Computed properties of CeYRh2P2 (Pc)

This crystal was built from LaRhP (I41md) by replacing La by Y, then replacing 50% of the Y by Ce in an ordered pattern.

How was it computed?
Structure relaxed by r2SCAN in our DFT code. Relaxed separately: the hybrid HSE06 (our DFT code), PBEsol (our DFT code) and the machine-learned potential PET-OMat-S.

Computing times, on virtual CPUs of a shared AMD EPYC server
Method | k-points | One run
r2SCAN (our DFT code) | 6×6×6 | 2 min on 6 CPUs
r2SCAN (VASP) | 6×6×6 | not given
PBEsol (our DFT code) | 6×6×6 | 4 min on 1 CPU
HISS (our DFT code) | 6×6×6 | 9 min on 16 CPUs
HSE06 (our DFT code) | 6×6×6 | 6.3 min on 16 CPUs
PET-OMat-S | n/a | under 1 s on 1 CPU
One run is the wall time to compute the 12-atom cell from scratch, at fixed geometry with those k-points, plus any analysis of its bands, orbitals and charges, which differs between methods.

The formation energy's elemental references include orthorhombic P. HSE06 tends to make a metal's bands too wide and its moments too large, so a GGA is often nearer to measurement. The density of states is a broadened average over interpolated bands, and can be 20% or more from the value at the Fermi level itself.

Where are the atoms?
Monoclinic, Pc (No. 7), with a = 5.609 Å, b = 5.608 Å, c = 7.715 Å, β = 111.5°
P 2a (0.919, 0.125, 0.842), 2a (0.423, 0.373, 0.342)
Rh 2a (0.583, 0.625, 0.170), 2a (0.086, 0.123, 0.171)
Ce 2a (0.003, 0.625, 0.003)
Y 2a (0.500, 0.126, 0.000)

What does the calculation predict?
Formation energy (eV/atom): r2SCAN gives −1.389, HSE06 gives −1.499, PBEsol gives −1.286, PET-OMat-S gives −1.273
Volume per atom (Å³): r2SCAN gives 18.82, HSE06 gives 18.43, PBEsol gives 18.33, PET-OMat-S gives 19.00
Bulk modulus (GPa): PET-OMat-S gives 131
Density of states within 0.4 eV of E_F (states/eV per atom): r2SCAN gives 1.31, HSE06 gives 0.49, PBEsol gives 1.43

It has no band gap in r2SCAN. It has none in HISS or HSE06 either.

What is known of its stability?
At 0 K, PET-OMat-S finds no imaginary vibration in a supercell of 48 atoms.